Monoclinic Mo17O47 from first principles

This crystal was derived from W17O47 (P2/m) by replacing W by Mo.

Method
We optimised the atoms and lattice with plane-wave PBEsol in our DFT code, keeping the symmetry. For comparison we relaxed it with the machine-learned potential MACE-MPA-0.

Computing times, on virtual CPUs of a shared AMD EPYC server
Method | k-points | One run
PBEsol (our DFT code) | 3×9×2 | 84 s on 4 CPUs
r2SCAN (VASP) | 3×9×2 | not given
MS-B86bl (VASP) | 3×9×2 | not given
HSE06 (VASP) | 2×5×1 | not given
HSE06 (our DFT code) | 2×5×1 | 2.7 min on 8 CPUs
MACE-MPA-0 | n/a | 1.2 s on 1 CPU
One run is the wall time to compute the 64-atom cell from scratch, at fixed geometry with those k-points, plus any analysis of its bands, orbitals and charges, which differs between methods.

A machine-learned potential finds that this structure, once disturbed, distorts and gains at least 13 meV per atom. The density of states is a broadened average over interpolated bands, and can be 20% or more from the value at the Fermi level itself.

Properties
Property | Method and value
Formation energy (eV/atom) | PBEsol gives −2.021
Volume per atom (Å³) | PBEsol gives 13.29, MACE-MPA-0 gives 14.25
Density of states within 0.4 eV of E_F (states/eV per atom) | PBEsol gives 0.21

It has no band gap in PBEsol, and the states at the Fermi level are mainly Mo d and O p.

Stability
At 0 K, MACE-MPA-0 finds it unstable, with imaginary vibration at the zone centre (down to 164i cm⁻¹).

Structure
The crystal is monoclinic (P2/m). Its primitive cell in fractional coordinates:
a, b, c = 12.291, 3.773, 18.799 Å; α, β, γ = 90°, 102.59°, 90°
O 0.0224 0.5 0.359
O 0.9776 0.5 0.641
O 0.1963 0.5 0.2141
O 0.8037 0.5 0.7859
O 0.504 0.5 0.3049
O 0.496 0.5 0.6951
O 0.2819 0.5 0.032
O 0.7181 0.5 0.968
O 0.5826 0.5 0.1306
O 0.4174 0.5 0.8694
O 0.7851 0.5 0.4576
O 0.2149 0.5 0.5424
O 0.758 0.5 0.2846
O 0.242 0.5 0.7154
O 0.8873 0.5 0.1526
O 0.1127 0.5 0.8474
O 0.5 0.5 0.5
O 0.1062 0 0.4553
O 0.8938 0 0.5447
O 0.3417 0 0.501
O 0.6583 0 0.499
O 0.4688 0 0.3972
O 0.5312 0 0.6028
O 0.355 0 0.2541
O 0.645 0 0.7459
O 0.1384 0 0.3061
O 0.8616 0 0.6939
O 0.5925 0 0.2344
O 0.4075 0 0.7656
O 0.6699 0 0.3615
O 0.3301 0 0.6385
O 0.8699 0 0.3821
O 0.1301 0 0.6179
O 0.9125 0 0.2645
O 0.0875 0 0.7355
O 0.7438 0 0.1778
O 0.2562 0 0.8222
O 0.4281 0 0.0997
O 0.5719 0 0.9003
O 0.6214 0 0.0397
O 0.3786 0 0.9603
O 0.041 0 0.1649
O 0.959 0 0.8351
O 0.2214 0 0.1156
O 0.7786 0 0.8844
O 0.1615 0 0.9494
O 0.8385 0 0.0506
Mo 0.0312 0 0.3553
Mo 0.9688 0 0.6447
Mo 0.1954 0 0.2088
Mo 0.8046 0 0.7912
Mo 0.4973 0 0.3058
Mo 0.5027 0 0.6942
Mo 0.282 0 0.033
Mo 0.718 0 0.967
Mo 0.578 0 0.1239
Mo 0.422 0 0.8761
Mo 0.7815 0 0.4601
Mo 0.2185 0 0.5399
Mo 0.7583 0 0.2856
Mo 0.2417 0 0.7144
Mo 0.8905 0 0.1502
Mo 0.1095 0 0.8498
Mo 0.5 0 0.5